Relaxed structures from a DFT study of Br on As's site in AlAs (F-43m)

They can include metastable forms and reference structures, such as a clean host or a free molecule. Learned potentials proposed many of the starting structures, and made any amorphous part.

A periodic cell (Al27As26Br, charge +2), relaxed in r2SCAN:
54
Lattice="-8.5181 0 8.5181 0 8.5181 8.5181 -8.5181 8.5181 0" pbc="T T T"
Al -2.839 5.676 2.854
Al -0.181 3.031 3.019
Al -5.508 8.351 3.008
As -4.258 4.253 4.256
As -7.121 7.088 4.27
As -9.944 9.914 4.269
Al -2.836 2.85 5.681
Al -11.357 5.688 5.676
Al -5.658 5.675 5.676
Al -0.009 5.676 5.682
Al -8.504 8.528 5.706
Al -2.836 8.494 5.678
Al -5.679 11.349 5.713
As -7.133 4.275 7.079
As -9.94 7.108 7.093
As -4.257 7.098 7.102
As -12.766 9.913 7.088
As -7.092 9.939 7.11
As -9.93 12.773 7.102
Al -5.501 3.026 8.337
Al -0.16 8.36 8.355
Al -8.512 5.715 8.519
Al -2.834 5.674 8.505
Al -11.328 8.528 8.528
Al -5.675 8.516 8.519
Al -8.512 11.352 8.521
Al -2.87 11.351 8.518
Al -5.687 14.17 8.527
As -9.952 4.276 9.899
As -12.764 7.089 9.911
As -7.097 7.11 9.935
Br -15.609 9.895 9.936
As -9.925 9.939 9.941
As -4.264 9.941 9.933
As -7.095 12.767 9.938
As -12.762 12.79 9.973
As -9.943 15.607 9.962
Al -2.862 8.528 11.345
Al -8.505 14.17 11.346
Al -5.682 5.713 11.352
Al -8.514 8.516 11.356
Al -11.323 11.349 11.353
Al -5.677 11.352 11.354
As -9.931 7.098 12.775
As -7.1 9.941 12.766
As -12.762 9.969 12.79
As -15.578 12.79 12.792
As -9.939 12.79 12.775
As -12.773 15.626 12.777
Al -5.688 8.527 14.167
Al -8.515 11.352 14.16
As -9.948 9.969 15.601
As -12.774 12.791 15.613
As -15.589 15.609 15.607

A periodic cell (Al27As26Br), relaxed in r2SCAN:
54
Lattice="-8.5181 0 8.5181 0 8.5181 8.5181 -8.5181 8.5181 0" pbc="T T T"
Al -5.683 2.856 2.83
Al -0.099 2.982 2.967
Al -5.52 8.421 2.998
As -7.116 7.1 4.25
As -4.259 4.277 4.255
As -9.944 9.936 4.256
Al -2.834 2.857 5.683
Al -5.673 5.691 5.69
Al -0.027 5.726 5.718
Al -8.508 8.535 5.688
Al -2.694 8.399 5.819
As -7.126 4.266 7.082
As -9.943 7.113 7.088
As -4.31 7.094 7.132
As -12.78 9.933 7.087
As -7.095 9.951 7.098
As -9.933 12.766 7.098
Al -0.759 7.751 7.756
Al -5.549 2.985 8.41
Al -8.519 5.701 8.515
Al -2.793 5.726 8.488
Al -11.346 8.533 8.523
Al -5.699 8.519 8.521
Al -8.527 11.355 8.508
Al -2.854 11.351 8.506
Al -5.694 14.19 8.496
As -9.947 4.263 9.912
As -12.787 7.103 9.918
As -7.096 7.098 9.936
As -9.939 9.951 9.938
As -4.274 9.95 9.934
As -7.108 12.789 9.924
Br -15.555 9.962 9.994
As -12.754 12.789 9.963
As -9.968 15.618 10.008
Al -8.513 8.519 11.331
Al -8.536 14.189 11.338
Al -11.344 5.692 11.358
Al -2.863 8.528 11.352
Al -11.357 11.336 11.381
Al -14.192 14.198 11.36
As -9.902 7.095 12.72
As -7.099 9.951 12.755
As -15.585 12.787 12.8
As -9.935 12.781 12.773
As -12.77 15.634 12.78
As -12.683 9.894 12.87
Al -5.683 8.527 14.166
Al -14.169 11.335 14.197
Al -8.528 11.351 14.175
Al -11.36 14.196 14.19
As -9.903 10.038 15.646
As -12.775 12.782 15.618
As -15.544 15.616 15.579

A periodic cell (Al27As26Br, atomic moments summing to 0.5 μB), relaxed in r2SCAN:
54
Lattice="-8.5181 0 8.5181 0 8.5181 8.5181 -8.5181 8.5181 0" pbc="T T T"
Al -2.857 2.852 0.013
Al -5.673 2.85 2.841
Al -2.825 5.674 2.848
Al -0.111 2.916 2.98
Al -5.534 8.407 2.981
As -4.252 4.266 4.263
As -7.104 7.091 4.266
As -9.957 9.924 4.276
Al -8.501 2.854 5.656
Al -5.663 5.673 5.692
Al -0.013 5.69 5.682
Al -8.519 8.518 5.682
Al -2.786 8.482 5.729
Al -11.352 11.355 5.682
Al -5.677 11.354 5.676
As -7.103 4.265 7.101
As -9.938 7.099 7.095
As -4.276 7.109 7.113
As -12.758 9.924 7.071
As -7.104 9.946 7.09
As -9.94 12.779 7.093
Al -0.605 7.93 7.911
Al -5.526 2.925 8.397
Al -8.514 5.684 8.519
Al -2.827 5.695 8.504
Al -11.353 8.519 8.512
Al -5.694 8.523 8.513
Al -8.531 11.354 8.503
Al -5.686 14.184 8.521
As -9.93 4.262 9.931
As -12.77 7.091 9.925
As -7.1 7.106 9.934
As -9.946 9.947 9.928
As -4.27 9.946 9.935
As -12.768 12.795 9.941
As -7.104 12.773 9.93
Br -15.543 9.972 10.013
As -9.967 15.602 9.996
Al -8.522 8.522 11.337
Al -8.509 14.184 11.349
Al -5.681 5.68 11.352
Al -2.861 8.532 11.359
Al -11.36 11.355 11.355
As -9.923 7.109 12.755
As -12.735 9.939 12.816
As -7.1 9.946 12.761
As -15.609 12.79 12.781
As -9.936 12.785 12.77
As -12.779 15.625 12.774
Al -5.677 8.532 14.17
Al -11.359 14.2 14.192
As -9.95 10.034 15.598
As -12.779 12.785 15.616
As -15.56 15.598 15.578

A periodic cell (Al27As26Br, charge -2), relaxed in r2SCAN:
54
Lattice="-8.5181 0 8.5181 0 8.5181 8.5181 -8.5181 8.5181 0" pbc="T T T"
Al -8.081 8.238 0.508
Al -6.156 8.202 2.438
Al -5.669 2.855 2.841
Al -0.164 3.076 3.008
As -4.237 4.27 4.221
As -9.935 9.941 4.277
As -7.102 6.985 4.351
Al -5.667 11.274 5.623
Al -2.885 2.891 5.739
Al -14.173 8.503 5.68
Al -8.496 8.486 5.674
Al -8.532 2.76 5.784
Al -5.582 5.594 5.788
As -7.183 4.285 7.112
As -9.941 7.096 7.093
As -4.253 7.18 7.113
As -12.772 9.894 7.1
As -7.111 9.931 7.112
As -9.898 12.796 7.1
Al -4.92 3.644 7.769
Al -2.921 5.618 8.461
Al -8.536 5.687 8.538
Al -11.344 8.515 8.505
Al -5.68 8.527 8.535
Al -2.769 11.273 8.525
Al -8.505 11.38 8.524
As -10.025 4.342 9.945
As -12.763 7.082 9.877
As -9.943 9.951 9.935
Br -15.657 10.754 9.943
As -7.109 7.104 9.961
As -4.256 9.927 9.968
As -12.783 12.809 10.03
As -7.095 12.8 9.954
As -9.988 15.52 9.977
Al -11.396 5.744 11.368
Al -8.523 8.535 11.375
Al -11.448 11.284 11.382
Al -8.574 14.135 11.444
Al -14.206 14.206 11.39
Al -11.335 17.006 11.362
As -12.944 9.791 12.628
As -9.948 7.138 12.805
As -7.082 9.945 12.797
As -9.968 12.644 12.822
As -12.757 15.606 12.797
As -15.613 12.851 12.871
Al -11.369 8.608 14.223
Al -11.343 14.139 14.201
Al -8.513 5.74 14.254
As -12.732 12.661 15.588
As -15.541 15.597 15.629
As -9.777 9.785 15.8
Al -14.128 14.122 16.988

A periodic cell (Al27As26Br, charge -2, atomic moments summing to 0.6 μB), relaxed in r2SCAN:
54
Lattice="-8.5181 0 8.5181 0 8.5181 8.5181 -8.5181 8.5181 0" pbc="T T T"
Al -8.077 8.417 0.479
Al -6.147 8.416 2.412
Al -2.899 5.748 2.864
Al -0.16 3.102 3.014
As -4.259 4.256 4.255
As -7.135 7.047 4.256
As -9.932 9.939 4.267
Al -5.663 11.249 5.61
Al -5.649 5.716 5.661
Al -8.508 8.471 5.674
Al -11.389 11.364 5.721
Al -0.014 5.748 5.757
As -7.146 4.344 7.001
As -9.948 7.071 7.095
As -4.225 7.148 7.076
As -12.768 9.877 7.103
As -7.107 9.905 7.108
As -9.925 12.774 7.11
Al -5.16 3.416 8.021
Al -8.528 5.655 8.533
Al -2.807 5.718 8.501
Al -11.361 8.462 8.538
Al -5.666 8.486 8.521
Al -2.754 11.249 8.516
Al -8.515 11.341 8.528
As -10.044 4.337 9.949
As -12.812 7.065 9.903
As -9.941 9.906 9.943
Br -15.521 11.096 9.918
As -7.097 7.067 9.953
As -4.252 9.904 9.959
As -7.099 12.758 9.952
As -12.66 12.87 10.004
As -9.917 15.565 9.982
Al -8.523 8.487 11.38
Al -11.437 11.242 11.395
Al -5.675 11.338 11.366
Al -8.574 14.108 11.426
Al -14.199 14.17 11.387
Al -11.334 16.988 11.359
As -12.997 9.762 12.572
As -9.969 7.138 12.823
As -7.084 9.904 12.797
As -9.963 12.63 12.822
As -12.753 15.586 12.802
As -15.618 12.857 12.905
Al -11.359 8.704 14.21
Al -11.35 14.111 14.207
Al -14.199 16.974 14.216
Al -8.536 11.241 14.294
As -12.739 12.636 15.594
As -15.569 15.58 15.666
As -9.714 9.762 15.854
Al -14.139 14.101 16.993

A periodic cell (Al27As26Br, charge -4), relaxed in r2SCAN:
54
Lattice="-8.5181 0 8.5181 0 8.5181 8.5181 -8.5181 8.5181 0" pbc="T T T"
Br -7.963 9.957 2.382
Al -5.676 2.85 2.845
Al -8.477 5.786 2.804
Al -11.286 8.511 2.804
Al -2.698 5.544 2.972
Al -0.753 3.521 3.596
As -6.97 7.212 4.139
As -4.338 4.277 4.318
As -10.177 9.912 4.485
Al -0.137 5.564 5.546
Al -8.489 8.504 5.597
Al -8.466 2.868 5.7
Al -5.799 5.674 5.698
Al -2.991 2.871 5.82
As -9.84 7.036 7.058
As -4.255 7.077 7.084
As -12.775 9.775 7.088
As -7.095 9.958 7.062
As -6.958 4.073 7.201
As -10.008 12.804 7.166
Al -8.085 0.329 8.383
Al -8.419 5.571 8.435
Al -11.306 2.847 8.482
Al -14.156 5.697 8.474
Al -11.335 8.381 8.488
Al -5.661 8.513 8.488
Al -8.535 11.371 8.502
Al -11.37 14.212 8.635
Al -14.445 10.386 8.767
As -9.899 4.278 9.846
As -12.87 12.611 9.803
As -9.802 15.751 9.817
As -7.075 7.072 9.908
As -9.945 9.908 9.89
As -4.237 9.955 9.923
As -7.083 12.795 9.91
As -12.677 6.958 9.988
Al -14.059 8.843 10.918
Al -8.496 8.532 11.327
Al -11.374 11.394 11.305
Al -14.109 14.105 11.259
As -12.756 9.955 12.741
As -15.535 12.833 12.743
As -9.862 12.777 12.706
As -12.726 15.557 12.678
As -9.941 7.214 12.773
As -7.061 9.906 12.774
Al -14.174 11.377 14.136
Al -11.298 14.169 14.141
Al -11.382 8.571 14.202
Al -14.165 16.903 14.161
As -15.663 15.494 15.516
As -9.913 9.941 15.586
As -12.748 12.772 15.582

A periodic cell (Al27As26Br, charge -4, atomic moments summing to 0.6 μB), relaxed in r2SCAN:
54
Lattice="-8.5181 0 8.5181 0 8.5181 8.5181 -8.5181 8.5181 0" pbc="T T T"
Br -7.98 10.115 2.372
Al -5.673 2.846 2.84
Al -8.482 5.764 2.804
Al -11.295 8.507 2.814
Al -2.799 5.633 2.88
Al -0.638 3.372 3.482
As -6.998 7.222 4.121
As -4.316 4.29 4.296
As -10.207 9.905 4.517
Al -0.048 5.652 5.644
Al -8.493 8.498 5.601
Al -8.467 2.846 5.726
Al -5.807 5.708 5.694
Al -3.014 2.875 5.841
As -9.838 7.022 7.049
As -4.256 7.098 7.083
As -12.807 9.805 7.124
As -7.1 9.95 7.063
As -9.986 12.812 7.144
As -6.961 4.095 7.213
Al -8.427 5.583 8.46
Al -11.302 8.409 8.455
Al -5.666 8.517 8.491
Al -16.503 8.781 8.486
Al -8.529 11.366 8.498
Al -11.37 14.238 8.635
Al -14.487 10.48 8.808
As -12.878 12.635 9.811
As -9.803 15.756 9.848
As -9.959 4.31 9.878
As -12.673 6.994 9.9
As -7.08 7.081 9.915
As -9.936 9.91 9.897
As -4.241 9.946 9.929
As -7.074 12.788 9.901
Al -14.155 8.766 10.814
Al -8.506 8.514 11.339
Al -11.395 11.373 11.309
Al -14.136 14.115 11.271
As -12.799 9.895 12.683
As -9.867 12.752 12.715
As -12.724 15.541 12.681
As -9.95 7.151 12.779
As -7.063 9.906 12.771
As -15.564 12.857 12.804
Al -14.168 11.328 14.121
Al -11.299 14.148 14.142
Al -14.136 16.928 14.139
Al -11.379 8.588 14.203
As -15.583 15.527 15.522
As -9.854 9.885 15.635
As -12.732 12.723 15.567
Al -11.292 11.32 17.001
Al -14.136 14.181 16.973

A periodic cell (Al27As26Br, charge -3, atomic moments summing to 0.3 μB), relaxed in r2SCAN:
54
Lattice="-8.5181 0 8.5181 0 8.5181 8.5181 -8.5181 8.5181 0" pbc="T T T"
Br -7.991 9.978 2.347
Al -5.677 2.84 2.839
Al -8.477 5.793 2.8
Al -11.29 8.494 2.802
Al -2.813 5.627 2.887
Al -0.62 3.332 3.464
As -6.967 7.222 4.127
As -4.321 4.281 4.3
As -10.197 9.899 4.511
Al -8.483 8.491 5.607
Al -8.473 2.878 5.694
Al -0.055 5.632 5.651
Al -5.793 5.683 5.696
Al -2.862 8.538 5.689
Al -2.993 2.881 5.827
As -9.841 7.024 7.061
As -4.26 7.069 7.092
As -12.777 9.798 7.093
As -7.097 9.939 7.075
As -6.97 4.082 7.207
As -9.986 12.801 7.154
Al -8.088 0.363 8.349
Al -8.429 5.573 8.461
Al -11.309 8.41 8.466
Al -5.666 8.5 8.499
Al -8.524 11.36 8.51
Al -11.373 14.207 8.627
Al -14.443 10.427 8.757
As -12.88 12.609 9.815
As -9.802 15.748 9.807
As -9.956 4.3 9.89
As -12.708 7.012 9.927
As -7.083 7.064 9.921
As -9.94 9.911 9.906
As -4.243 9.936 9.931
As -7.083 12.793 9.916
Al -14.029 8.876 10.921
Al -8.504 8.511 11.339
Al -11.368 11.402 11.312
Al -14.133 14.1 11.271
As -9.859 12.787 12.702
As -12.733 15.545 12.681
As -9.945 7.136 12.778
As -7.072 9.909 12.774
As -12.737 9.958 12.757
As -15.57 12.833 12.795
Al -11.296 14.165 14.138
Al -14.145 16.93 14.142
Al -14.174 11.35 14.162
As -15.611 15.539 15.543
As -9.925 9.951 15.571
As -12.742 12.766 15.579
Al -11.327 11.345 17.01
Al -14.158 14.189 16.991

A periodic cell (Al27As26Br, charge -1, atomic moments summing to 0.2 μB), relaxed in r2SCAN:
54
Lattice="-8.5181 0 8.5181 0 8.5181 8.5181 -8.5181 8.5181 0" pbc="T T T"
Al -5.679 2.857 2.834
Al -0.091 2.925 2.982
Al -5.512 8.422 3.003
As -4.256 4.277 4.258
As -7.106 7.097 4.254
As -9.956 9.936 4.267
Al -8.515 2.849 5.668
Al -2.841 2.835 5.677
Al -5.679 5.68 5.693
Al -0.037 5.739 5.72
Al -8.518 8.525 5.673
Al -2.681 8.39 5.832
As -7.102 4.261 7.098
As -9.938 7.106 7.095
As -4.321 7.101 7.129
As -12.768 9.935 7.072
As -7.107 9.956 7.084
As -9.948 12.768 7.086
Al -0.763 7.764 7.752
Al -5.527 2.933 8.416
Al -11.361 2.848 8.519
Al -8.516 5.68 8.518
Al -2.79 5.744 8.481
Al -11.363 8.525 8.511
Al -5.712 8.525 8.512
Al -8.541 11.357 8.494
As -9.931 4.258 9.935
As -12.782 7.098 9.925
As -7.1 7.103 9.933
As -9.954 9.956 9.925
As -4.274 9.95 9.931
As -12.749 12.806 9.94
As -7.113 12.784 9.92
Br -15.53 9.975 10.024
As -9.955 15.633 10.007
Al -8.523 8.527 11.319
Al -8.53 14.197 11.341
Al -11.343 5.681 11.351
Al -2.859 8.532 11.359
Al -11.377 11.343 11.375
Al -14.196 14.186 11.355
As -9.906 7.101 12.709
As -7.103 9.95 12.756
As -15.609 12.803 12.801
As -9.933 12.782 12.769
As -12.776 15.628 12.775
As -12.674 9.89 12.88
Al -5.676 8.531 14.17
Al -14.176 11.344 14.178
Al -11.358 14.196 14.192
As -9.9 10.053 15.648
As -12.778 12.782 15.62
As -15.548 15.628 15.588
Al -14.211 14.196 17.019

A periodic cell (Al27As26Br, charge +1, atomic moments summing to 0.3 μB), relaxed in r2SCAN:
54
Lattice="-8.5181 0 8.5181 0 8.5181 8.5181 -8.5181 8.5181 0" pbc="T T T"
Al -2.838 0.04 2.824
Al -5.666 2.879 2.833
Al -8.495 5.707 2.838
Al -0.133 3.003 2.974
Al -5.552 8.412 2.985
As -4.247 4.284 4.251
As -7.08 7.098 4.298
As -9.926 9.949 4.265
Al -5.682 0.041 5.648
Al -8.514 2.874 5.647
Al -2.841 2.876 5.689
Al -11.347 5.729 5.67
Al -5.634 5.658 5.736
Al -8.49 8.55 5.695
As -7.183 4.313 7.09
As -9.936 7.146 7.097
As -4.256 7.153 7.114
As -12.747 9.915 7.064
As -7.088 9.98 7.103
As -9.925 12.808 7.094
Al -5.11 3.451 7.945
Al -0.136 8.419 8.398
Al -11.376 2.873 8.517
Al -14.2 5.7 8.521
Al -8.518 5.749 8.524
Al -2.864 5.679 8.499
Al -11.33 8.565 8.522
Al -5.673 8.564 8.521
Al -8.507 11.401 8.511
As -9.945 4.31 9.909
As -12.765 7.134 9.917
As -7.098 7.152 9.939
As -9.927 9.986 9.934
As -4.254 9.977 9.937
As -7.091 12.813 9.938
As -9.947 15.627 9.944
Br -15.665 9.892 10.001
As -12.76 12.84 10.013
Al -11.358 5.707 11.372
Al -5.682 5.749 11.359
Al -8.515 8.564 11.353
Al -11.328 11.395 11.353
As -9.933 7.142 12.77
As -12.764 10 12.783
As -7.094 9.983 12.765
As -15.588 12.827 12.785
As -9.931 12.826 12.77
As -12.769 15.666 12.77
Al -8.532 5.71 14.195
Al -11.36 8.534 14.203
Al -14.192 11.395 14.221
As -9.94 10 15.602
As -12.765 12.832 15.611
As -15.598 15.652 15.605

A periodic cell (Al27As26Br, charge +1, atomic moments summing to 0.3 μB), relaxed in r2SCAN:
54
Lattice="-8.5181 0 8.5181 0 8.5181 8.5181 -8.5181 8.5181 0" pbc="T T T"
Al -5.692 2.838 2.854
Al -2.875 5.699 2.869
Al -0.152 2.984 2.969
Al -5.111 7.935 3.439
As -4.28 4.258 4.268
As -7.181 7.077 4.311
As -9.959 9.929 4.279
Al -2.861 2.856 5.691
Al -5.678 5.698 5.675
Al -0.03 5.689 5.689
Al -8.535 8.529 5.721
Al -2.889 8.492 5.66
Al -5.702 11.357 5.723
As -7.146 4.274 7.1
As -9.964 7.111 7.104
As -4.288 7.109 7.126
As -12.79 9.928 7.11
As -7.115 9.943 7.125
As -9.951 12.783 7.115
Al -5.58 2.987 8.394
Al -0.152 8.417 8.397
Al -8.535 5.7 8.531
Al -2.861 5.686 8.518
Al -11.347 8.529 8.533
Al -5.697 8.521 8.541
Al -8.532 11.36 8.536
Al -2.872 11.356 8.529
Al -5.698 14.176 8.541
As -9.964 4.275 9.922
As -12.758 7.078 9.885
Br -15.656 9.945 9.925
As -4.281 9.948 9.948
As -7.119 7.11 9.95
As -9.944 9.945 9.952
As -12.785 12.787 9.976
As -7.113 12.776 9.955
As -9.953 15.618 9.969
Al -5.702 5.707 11.366
Al -8.528 8.522 11.37
Al -2.875 8.533 11.361
Al -11.348 11.355 11.369
Al -8.525 14.177 11.37
As -9.942 7.109 12.779
As -7.118 9.949 12.783
As -12.772 10.018 12.817
As -15.611 12.789 12.801
As -9.959 12.79 12.786
As -12.791 15.629 12.791
Al -5.705 8.532 14.189
Al -8.539 11.355 14.191
Al -11.377 14.201 14.208
As -9.979 9.96 15.605
As -12.797 12.789 15.628
As -15.614 15.621 15.632

A periodic cell (Al27As26Br, charge -1, atomic moments summing to 0.3 μB), relaxed in r2SCAN:
54
Lattice="-8.5181 0 8.5181 0 8.5181 8.5181 -8.5181 8.5181 0" pbc="T T T"
Al -2.812 5.608 2.844
Al -8.509 5.666 2.841
Al -5.623 8.35 2.932
Al -0.585 3.42 3.405
As -4.235 4.201 4.221
As -7.036 6.975 4.34
As -9.939 9.851 4.261
Al -0.029 5.616 5.632
Al -8.48 8.47 5.66
Al -2.842 8.5 5.667
Al -11.382 11.299 5.686
Al -5.682 11.331 5.673
Al -5.553 5.494 5.831
As -7.221 4.22 7.146
As -9.949 7.109 7.085
As -4.258 7.154 7.103
As -12.803 9.859 7.095
As -7.11 9.93 7.085
As -9.935 12.735 7.063
Al -4.954 3.581 7.768
Al -2.948 5.556 8.431
Al -0.09 8.367 8.448
Al -8.533 5.704 8.497
Al -11.375 8.504 8.512
Al -5.68 8.531 8.504
Al -2.854 11.327 8.497
Al -8.531 11.358 8.495
Al -5.689 14.175 8.506
As -9.963 4.275 9.836
As -12.766 7.057 9.936
As -7.112 7.117 9.925
Br -15.629 9.704 9.949
As -9.957 9.938 9.918
As -4.259 9.926 9.931
As -7.105 12.761 9.925
As -9.989 15.528 9.9
As -12.819 12.768 10.02
Al -5.679 5.712 11.345
Al -8.533 8.53 11.347
Al -11.369 11.355 11.34
Al -5.675 11.351 11.344
Al -11.346 17.005 11.318
As -9.94 7.103 12.754
As -12.788 9.92 12.753
As -7.106 9.94 12.768
As -15.539 12.802 12.781
As -9.948 12.765 12.765
As -12.78 15.628 12.762
Al -5.696 8.504 14.182
Al -8.527 11.355 14.188
Al -11.363 14.195 14.181
As -9.931 9.918 15.608
As -12.781 12.762 15.599
As -15.632 15.579 15.58

A periodic cell (Al27As26Br, charge -1, atomic moments summing to 0.3 μB), relaxed in r2SCAN:
54
Lattice="-8.5181 0 8.5181 0 8.5181 8.5181 -8.5181 8.5181 0" pbc="T T T"
Al -2.891 5.728 2.853
Al -5.06 7.907 3.474
As -9.942 9.963 4.231
As -4.282 4.262 4.252
As -7.194 7.091 4.276
Al -5.678 5.73 5.644
Al -2.865 2.839 5.67
Al -8.531 2.861 5.684
Al -0.085 5.764 5.737
Al -8.543 8.55 5.686
Al -2.7 8.432 5.833
As -7.118 4.298 7.09
As -9.968 7.132 7.085
As -4.336 7.127 7.127
As -12.822 9.961 7.109
As -7.117 9.966 7.095
As -9.969 12.758 7.083
Al -0.762 7.78 7.774
Al -11.365 2.863 8.52
Al -5.635 2.976 8.48
Al -8.534 5.707 8.515
Al -2.796 5.763 8.453
Al -11.366 8.55 8.51
Al -5.723 8.533 8.522
Al -8.551 11.366 8.504
Al -5.707 14.189 8.491
As -9.958 4.296 9.932
As -12.778 7.091 9.856
As -7.111 7.115 9.941
As -9.959 9.966 9.938
As -4.285 9.96 9.925
As -12.763 12.818 9.948
As -7.124 12.788 9.926
Br -15.6 10.078 9.968
As -9.984 15.628 10.013
Al -8.53 8.532 11.331
Al -8.557 14.187 11.345
Al -8.57 2.976 11.418
Al -5.69 5.683 11.362
Al -2.876 8.541 11.355
Al -11.393 11.348 11.377
Al -5.699 11.364 11.351
As -9.928 7.126 12.712
As -7.124 9.96 12.766
As -15.621 12.819 12.807
As -9.959 12.781 12.772
As -12.786 15.646 12.781
As -12.673 9.945 12.901
Al -5.696 8.54 14.175
Al -14.196 11.349 14.18
Al -11.376 14.202 14.191
As -12.795 12.783 15.611
As -15.559 15.625 15.579
As -9.892 10.056 15.676

A periodic cell (Al27As26Br, charge -2), relaxed in r2SCAN:
54
Lattice="-8.5181 0 8.5181 0 8.5181 8.5181 -8.5181 8.5181 0" pbc="T T T"
Al -8.51 5.668 2.841
Al -2.725 5.533 2.905
Al -5.606 8.34 2.916
Al -0.765 3.594 3.586
As -4.262 4.195 4.233
As -9.923 9.848 4.236
As -7.043 6.993 4.332
Al -0.088 5.545 5.553
Al -8.497 8.481 5.65
Al -11.356 11.303 5.658
Al -5.573 5.507 5.812
As -7.209 4.225 7.138
As -9.944 7.108 7.085
As -4.258 7.153 7.099
As -12.795 9.853 7.087
As -7.112 9.938 7.076
As -9.954 12.733 7.088
Al -4.922 3.595 7.743
Al -2.94 5.562 8.448
Al -0.073 8.36 8.433
Al -8.534 5.697 8.496
Al -11.387 8.487 8.519
Al -5.678 8.539 8.499
Al -2.84 11.348 8.51
Al -8.537 11.364 8.494
Al -5.684 14.188 8.506
As -9.902 4.232 9.824
As -7.107 7.12 9.92
Br -15.61 9.675 9.933
As -9.958 9.934 9.911
As -4.256 9.932 9.933
As -7.105 12.764 9.922
As -9.982 15.542 9.899
As -12.722 7.011 9.971
As -12.815 12.769 10.018
Al -5.676 5.708 11.349
Al -8.533 8.537 11.345
Al -11.368 11.353 11.337
Al -5.68 11.354 11.35
Al -11.341 17.009 11.33
As -12.795 9.924 12.75
As -15.527 12.768 12.725
As -9.942 7.153 12.76
As -7.102 9.932 12.77
As -9.944 12.762 12.767
As -12.781 15.627 12.763
Al -11.362 8.524 14.186
Al -14.21 11.353 14.175
Al -8.52 11.35 14.191
Al -11.365 14.195 14.185
Al -14.224 17.005 14.199
As -15.663 15.535 15.545
As -9.932 9.922 15.614
As -12.784 12.76 15.603

A periodic cell (Al27As26Br, charge -1, atomic moments summing to 0.2 μB), relaxed in r2SCAN:
54
Lattice="-8.5181 0 8.5181 0 8.5181 8.5181 -8.5181 8.5181 0" pbc="T T T"
Al -2.808 0.029 2.83
Al -5.657 2.892 2.828
Al -8.505 5.744 2.845
Al -0.172 3.055 3.005
Al -5.567 8.394 2.98
As -4.23 4.28 4.226
As -7.04 7.056 4.341
As -9.943 9.974 4.281
Al -5.679 0.049 5.663
Al -8.514 2.89 5.669
Al -2.886 2.893 5.733
Al -11.346 5.731 5.667
Al -8.493 8.539 5.66
Al -5.566 5.58 5.819
As -7.196 4.27 7.147
As -9.934 7.156 7.093
As -4.257 7.203 7.116
As -12.789 9.905 7.102
As -7.098 9.981 7.093
As -9.912 12.807 7.083
Al -4.926 3.633 7.772
Al -2.949 5.607 8.442
Al -0.14 8.399 8.398
Al -11.368 2.884 8.511
Al -14.198 5.706 8.522
Al -8.525 5.741 8.511
Al -11.344 8.569 8.514
Al -5.676 8.58 8.522
Al -8.506 11.413 8.501
As -9.953 4.322 9.897
As -12.753 7.129 9.931
As -7.103 7.155 9.94
As -9.934 9.994 9.93
As -4.244 9.979 9.942
As -7.098 12.823 9.941
As -9.991 15.593 9.905
Br -15.658 9.818 10
As -12.817 12.801 10.035
Al -11.341 5.689 11.365
Al -5.68 5.741 11.366
Al -8.523 8.574 11.362
Al -11.347 11.404 11.355
As -9.923 7.136 12.776
As -12.765 9.984 12.783
As -7.09 9.995 12.768
As -15.581 12.832 12.791
As -9.927 12.828 12.766
As -12.774 15.674 12.772
Al -11.35 8.542 14.203
Al -14.192 11.398 14.21
Al -17.03 14.204 14.199
As -9.942 9.995 15.604
As -12.775 12.83 15.611
As -15.6 15.65 15.598
